Relaxed structures: ZrN

In ZrN, one Zr atom in 27 was replaced by Lu or Pt. All runs used one cell of 54 atoms, in which the atoms and the lattice relaxed.

Lu substituting for Zr in ZrN (Fm-3m), 1 in 27, relaxed in r2SCAN:
{"group": "Fm-3m", "cell": {"a": 13.77}, "sites": [["Lu", "4a", 0, 0, 0], ["N", "4b", 0, 0, 0.5], ["N", "24e", 0, 0, 0.1678], ["N", "32f", 0.1666, 0.1666, 0.1666], ["N", "48i", 0, 0.1663, 0.3337], ["Zr", "24e", 0, 0, 0.3337], ["Zr", "32f", 0.1668, 0.1668, 0.3332], ["Zr", "48h", 0, 0.1672, 0.1672]]}

Lu substituting for Zr in ZrN (Fm-3m), 1 in 27, relaxed in PBEsol:
{"group": "Fm-3m", "cell": {"a": 13.669}, "sites": [["Lu", "4a", 0, 0, 0], ["N", "4b", 0, 0, 0.5], ["N", "24e", 0, 0, 0.168], ["N", "32f", 0.1667, 0.1667, 0.1667], ["N", "48i", 0, 0.1664, 0.3336], ["Zr", "24e", 0, 0, 0.3338], ["Zr", "32f", 0.1668, 0.1668, 0.3332], ["Zr", "48h", 0, 0.1671, 0.1671]]}

Lu substituting for Zr in ZrN (Fm-3m), 1 in 27, relaxed in r2SCAN+D3(BJ)-ATM:
{"group": "Fm-3m", "cell": {"a": 13.74}, "sites": [["Lu", "4a", 0, 0, 0], ["N", "4b", 0, 0, 0.5], ["N", "24e", 0, 0, 0.1678], ["N", "32f", 0.1666, 0.1666, 0.1666], ["N", "48i", 0, 0.1663, 0.3337], ["Zr", "24e", 0, 0, 0.3338], ["Zr", "32f", 0.1669, 0.1669, 0.3331], ["Zr", "48h", 0, 0.1672, 0.1672]]}

Lu substituting for Zr in ZrN (Fm-3m), 1 in 27, relaxed in HSE06:
{"group": "Fm-3m", "cell": {"a": 13.701}, "sites": [["Lu", "4a", 0, 0, 0], ["N", "4b", 0, 0, 0.5], ["N", "24e", 0, 0, 0.1684], ["N", "32f", 0.1666, 0.1666, 0.1666], ["N", "48i", 0, 0.1663, 0.3337], ["Zr", "24e", 0, 0, 0.3337], ["Zr", "32f", 0.1668, 0.1668, 0.3332], ["Zr", "48h", 0, 0.1673, 0.1673]]}

Pt substituting for Zr in ZrN (Fm-3m), 1 in 27, relaxed in r2SCAN:
{"group": "Imm2", "cell": {"a": 9.742, "b": 13.782, "c": 9.778}, "sites": [["N", "2b", 0, 0.5, 0.0051], ["N", "2b", 0, 0.5, 0.3364], ["N", "2b", 0, 0.5, 0.6663], ["N", "4c", 0.1653, 0, 0.4992], ["N", "4c", 0.1733, 0, 0.1774], ["N", "4c", 0.1904, 0, 0.8271], ["N", "4d", 0, 0.1664, 0.6663], ["N", "4d", 0, 0.1669, 0.3347], ["N", "4d", 0, 0.1783, 0.0078], ["N", "8e", 0.1673, 0.3339, 0.5007], ["N", "8e", 0.1675, 0.3315, 0.8329], ["N", "8e", 0.1677, 0.3325, 0.1693], ["Pt", "2a", 0, 0, 0.9201], ["Zr", "2a", 0, 0, 0.3244], ["Zr", "2a", 0, 0, 0.6544], ["Zr", "4c", 0.1621, 0.5, 0.8399], ["Zr", "4c", 0.1629, 0.5, 0.1631], ["Zr", "4c", 0.1719, 0.5, 0.5065], ["Zr", "4d", 0, 0.3324, 0.6666], ["Zr", "4d", 0, 0.3337, 0.3345], ["Zr", "4d", 0, 0.338, 0.0006], ["Zr", "8e", 0.1636, 0.166, 0.8374], ["Zr", "8e", 0.1641, 0.1633, 0.1654], ["Zr", "8e", 0.1673, 0.1677, 0.5013]]}

Pt substituting for Zr in ZrN (Fm-3m), 1 in 27, relaxed in PBEsol:
{"group": "Imm2", "cell": {"a": 9.662, "b": 13.676, "c": 9.707}, "sites": [["N", "2a", 0, 0, 0.3328], ["N", "2a", 0, 0, 0.6632], ["N", "2a", 0, 0, 0.9951], ["N", "4c", 0.1658, 0.5, 0.4998], ["N", "4c", 0.1727, 0.5, 0.8222], ["N", "4c", 0.1874, 0.5, 0.1734], ["N", "4d", 0, 0.3229, 0.9919], ["N", "4d", 0, 0.3334, 0.6649], ["N", "4d", 0, 0.3337, 0.3323], ["N", "8e", 0.167, 0.1681, 0.1662], ["N", "8e", 0.1676, 0.166, 0.4984], ["N", "8e", 0.1677, 0.1672, 0.8304], ["Pt", "2b", 0, 0.5, 0.0738], ["Zr", "2b", 0, 0.5, 0.3432], ["Zr", "2b", 0, 0.5, 0.6732], ["Zr", "4c", 0.1628, 0, 0.1604], ["Zr", "4c", 0.1632, 0, 0.836], ["Zr", "4c", 0.1717, 0, 0.4939], ["Zr", "4d", 0, 0.1627, 0.9985], ["Zr", "4d", 0, 0.1665, 0.6647], ["Zr", "4d", 0, 0.1675, 0.3332], ["Zr", "8e", 0.1642, 0.334, 0.1622], ["Zr", "8e", 0.1644, 0.3362, 0.8334], ["Zr", "8e", 0.167, 0.3322, 0.4984]]}

Pt substituting for Zr in ZrN (Fm-3m), 1 in 27, relaxed in r2SCAN+D3(BJ)-ATM:
{"group": "Imm2", "cell": {"a": 9.72, "b": 13.753, "c": 9.756}, "sites": [["N", "2b", 0, 0.5, 0.0057], ["N", "2b", 0, 0.5, 0.337], ["N", "2b", 0, 0.5, 0.6668], ["N", "4c", 0.1652, 0, 0.4999], ["N", "4c", 0.1731, 0, 0.1781], ["N", "4c", 0.1901, 0, 0.8275], ["N", "4d", 0, 0.1664, 0.667], ["N", "4d", 0, 0.1668, 0.3355], ["N", "4d", 0, 0.1782, 0.0085], ["N", "8e", 0.1673, 0.3339, 0.5014], ["N", "8e", 0.1676, 0.3315, 0.8336], ["N", "8e", 0.1677, 0.3325, 0.17], ["Pt", "2a", 0, 0, 0.9221], ["Zr", "2a", 0, 0, 0.3254], ["Zr", "2a", 0, 0, 0.6557], ["Zr", "4c", 0.1621, 0.5, 0.8404], ["Zr", "4c", 0.1629, 0.5, 0.1636], ["Zr", "4c", 0.1719, 0.5, 0.5071], ["Zr", "4d", 0, 0.3324, 0.6673], ["Zr", "4d", 0, 0.3337, 0.3352], ["Zr", "4d", 0, 0.338, 0.0012], ["Zr", "8e", 0.1636, 0.166, 0.8381], ["Zr", "8e", 0.1641, 0.1633, 0.166], ["Zr", "8e", 0.1673, 0.1677, 0.5021]]}

Pt substituting for Zr in ZrN (Fm-3m), 1 in 27, relaxed in HSE06:
{"group": "Imm2", "cell": {"a": 9.691, "b": 13.71, "c": 9.724}, "sites": [["N", "2b", 0, 0.5, 0.0056], ["N", "2b", 0, 0.5, 0.3369], ["N", "2b", 0, 0.5, 0.6668], ["N", "4c", 0.1651, 0, 0.5001], ["N", "4c", 0.1733, 0, 0.1785], ["N", "4c", 0.1892, 0, 0.8264], ["N", "4d", 0, 0.1661, 0.6677], ["N", "4d", 0, 0.167, 0.3357], ["N", "4d", 0, 0.1783, 0.008], ["N", "8e", 0.1672, 0.3339, 0.5012], ["N", "8e", 0.1674, 0.3316, 0.8335], ["N", "8e", 0.1677, 0.3325, 0.1699], ["Pt", "2a", 0, 0, 0.9243], ["Zr", "2a", 0, 0, 0.3254], ["Zr", "2a", 0, 0, 0.6568], ["Zr", "4c", 0.1618, 0.5, 0.8409], ["Zr", "4c", 0.1626, 0.5, 0.1632], ["Zr", "4c", 0.1723, 0.5, 0.5068], ["Zr", "4d", 0, 0.3323, 0.6667], ["Zr", "4d", 0, 0.3337, 0.3353], ["Zr", "4d", 0, 0.3383, 0.0014], ["Zr", "8e", 0.1638, 0.1659, 0.8383], ["Zr", "8e", 0.164, 0.163, 0.1658], ["Zr", "8e", 0.167, 0.1678, 0.502]]}
